Relaxed structures: CaMn2Te3

One point defect at a time was put into CaMn2Te3: Ca vacancy; Te vacancy (next to 3 Ca and 3 Mn); Ca interstitial. The perfect cell has 24 atoms. Its lattice was held, and the atoms relaxed.

CaMn2Te3 (P-3m1), spin-polarized, not the ground state, relaxed in PBEsol (Quantum ESPRESSO):
{"group": "P-3m1", "cell": {"a": 4.152, "c": 10.305}, "sites": [["Ca", "1a", 0, 0, 0], ["Mn", "2d", "1/3", "2/3", 0.3425], ["Te", "1b", 0, 0, 0.5], ["Te", "2d", "1/3", "2/3", 0.8077]]}

A neutral Ca vacancy in CaMn2Te3 (P-3m1), 24-atom cell, spin-polarized, not the ground state, relaxed in PBEsol (Quantum ESPRESSO):
{"group": "P-3m1", "cell": {"a": 8.304, "c": 10.305}, "sites": [["Ca", "3e", 0, 0.5, 0], ["Mn", "2d", "1/3", "2/3", 0.3355], ["Mn", "6i", 0.1656, 0.3312, 0.6603], ["Te", "1b", 0, 0, 0.5], ["Te", "2d", "1/3", "2/3", 0.8067], ["Te", "3f", 0, 0.5, 0.5], ["Te", "6i", 0.1673, 0.3346, 0.1962]]}

A neutral Te vacancy (next to 3 Ca and 3 Mn) in CaMn2Te3 (P-3m1), 24-atom cell, spin-polarized, not the ground state, relaxed in PBEsol (Quantum ESPRESSO):
{"group": "P3m1", "cell": {"a": 8.304, "c": 10.305}, "sites": [["Ca", "1b", "1/3", "2/3", 0.9979], ["Ca", "3d", 0.3353, 0.1677, 0.9987], ["Mn", "1a", 0, 0, 0.656], ["Mn", "1c", "2/3", "1/3", 0.3448], ["Mn", "3d", 0.1755, 0.351, 0.3496], ["Mn", "3d", 0.5019, 0.0038, 0.6573], ["Te", "1b", "1/3", "2/3", 0.5089], ["Te", "1c", "2/3", "1/3", 0.8054], ["Te", "3d", 0.1654, 0.3309, 0.8095], ["Te", "3d", 0.3257, 0.1629, 0.4918], ["Te", "3d", 0.5001, 0.0001, 0.1911]]}
